LaCo3As3 (P63/mmc)

The starting structure is that of CeZn3P3 (P63/mmc), with Zn replaced by Co, P replaced by As, and Ce replaced by La.

Method
VASP relaxed the atoms and the lattice in PBE, with PBE PAW potentials (Co, As, La), a 520 eV cutoff, Gaussian smearing of 0.1 eV and 8×8×2 k-points along the computed cell's own vectors. The spins are collinear and spin–orbit coupling is left out, so no moment has an orbital part. An atom's moment is the part within a sphere round it, so the atoms' moments needn't add up to the cell's.

Computing times, on virtual CPUs of a shared server
Method | k-points | Work | Runs | Total CPU time
PBE (VASP) | 8×8×2 | 1 cell of 14 atoms, relaxed | 5 | 6.9 h
A total includes any relaxation, mostly from another method's geometry, and further runs for band edges, spin states, other properties or references, whose cells and meshes can differ.

A machine-learned potential finds that the relaxed structure, once disturbed, distorts and gains about 34 meV per atom or more. The PBE formation energy is against the pure elements, each relaxed by the same method, and has no fitted corrections. In a test on known compounds, such values lay typically 0.05 eV per atom from measured enthalpies, and over 0.18 in one case of ten. It doesn't show whether the crystal is stable against other compounds.

Structure
The crystal is hexagonal, P63/mmc (No. 194), with a = 4.042 Å, c = 18.204 Å. These and the sites are of the conventional cell, and the computed one has 14 atoms.

Element | Site | Position | Spin moment in PBE (μB)
Co | 2d | 2/3, 1/3, 1/4 | 0.00
Co | 4f | 1/3, 2/3, 0.1292 | 0.00
As | 4f | 2/3, 1/3, 0.1124 | 0.00
As | 2c | 1/3, 2/3, 1/4 | 0.00
La | 2a | 0, 0, 0 | 0.00

Results
Property | Method and value
Net spin moment of the 14-atom cell | PBE gives 0.00 μB
Formation energy | PBE gives −0.389 eV/atom
Volume | PBE gives 18.39 Å³ per atom

In PBE the state given has no atom with a moment of 0.1 μB or more, and no gap or one of under 0.1 eV. Its spins started with sizes of 2.5 μB on Co. The crystal was first relaxed from a start with parallel spins, and two other patterns of signs were then tried at that geometry. Both ended with much the same moments as the first. An order that wasn't tried may lie lower. The relaxation kept the symmetry of the atoms and their starting spins. Any distortions of under 0.02 Å were then averaged out.